Tetragonal Mg3Co2Ga from first principles

This crystal was built from Sc3Co2Ga (P4/mmm) by replacing Sc by Mg.

PBEsol: plane-wave DFT (our DFT code), gave the structure
HSE06: hybrid DFT (our DFT code), relaxed for itself
SevenNet-l3i5: machine-learned potential, relaxed for itself

Computing times, on virtual CPUs of a shared AMD EPYC server
Method | k-points | One run
PBEsol (our DFT code) | 11×11×4 | 35 s on 1 CPU
r2SCAN (VASP) | 11×11×4 | not given
HSE03 (our DFT code) | 9×9×3 | 79 s on 6 CPUs
HSE06 (our DFT code) | 9×9×3 | 52 s on 6 CPUs
SevenNet-l3i5 | n/a | under 1 s on 1 CPU
PBEsol+DMFT (w2dynamics) | 14×14×4 | not given
One run is the wall time to compute the 6-atom cell from scratch, at fixed geometry with those k-points, plus any analysis of its bands, orbitals and charges, which differs between methods. DMFT's k-points and times are for primitive cells, which can have fewer atoms, and one run covers its bands and all the iterations of its loop.

HSE06 tends to make a metal's bands too wide and its moments too large, so a GGA is often nearer to measurement. The density of states is a broadened average over interpolated bands, and can be 20% or more from the value at the Fermi level itself. Bulk Mg3Co2Ga was computed with parallel spins. At its relaxed geometry under PBEsol, the lower of two antiparallel starts ends within 15 meV per magnetic atom, so the true order is left open.

Property | PBEsol | HSE06 | SevenNet-l3i5
Formation energy (eV/atom) | 0.134 | n/a | 0.058
Spin moment per atom (μB) | 0.15 | 0.60 | n/a
Volume per atom (Å³) | 14.89 | n/a | 16.24
Bulk modulus (GPa) | 73 | n/a | 64
Density of states at E_F (states/eV per atom) | 1.07 | 0.31 | n/a
Shear modulus (GPa) | 36 | n/a | 21

It has no band gap in PBEsol, and the states at the Fermi level are mainly Co d. It has none in HSE03 or HSE06 either. r2SCAN-L in the program VASP has no result, as it failed a test of convergence. Dynamical mean-field theory (PBEsol+DMFT in w2dynamics; U = 7.3 eV and J = 0.88 eV on Co d) describes the paramagnet at 600 K. Such results depend on U and J. The paramagnet is a Fermi liquid. It has a mass enhancement of 1.9 and no large unscreened d moment.

At 0 K, PBEsol finds no imaginary vibration at the zone centre, though r2SCAN in the program VASP finds it unstable against strain. In PBEsol it is unstable against its elements.

The crystal is tetragonal (P4/mmm). Its primitive cell in POSCAR format:
Mg3Co2Ga
1.0
0 2.156 -2.156
0 2.156 2.156
9.6078 0 0
Mg Co Ga
3 2 1
Direct
0 0 0
0 0 0.3021
0 0 0.6979
0.5 0.5 0.1501
0.5 0.5 0.8499
0.5 0.5 0.5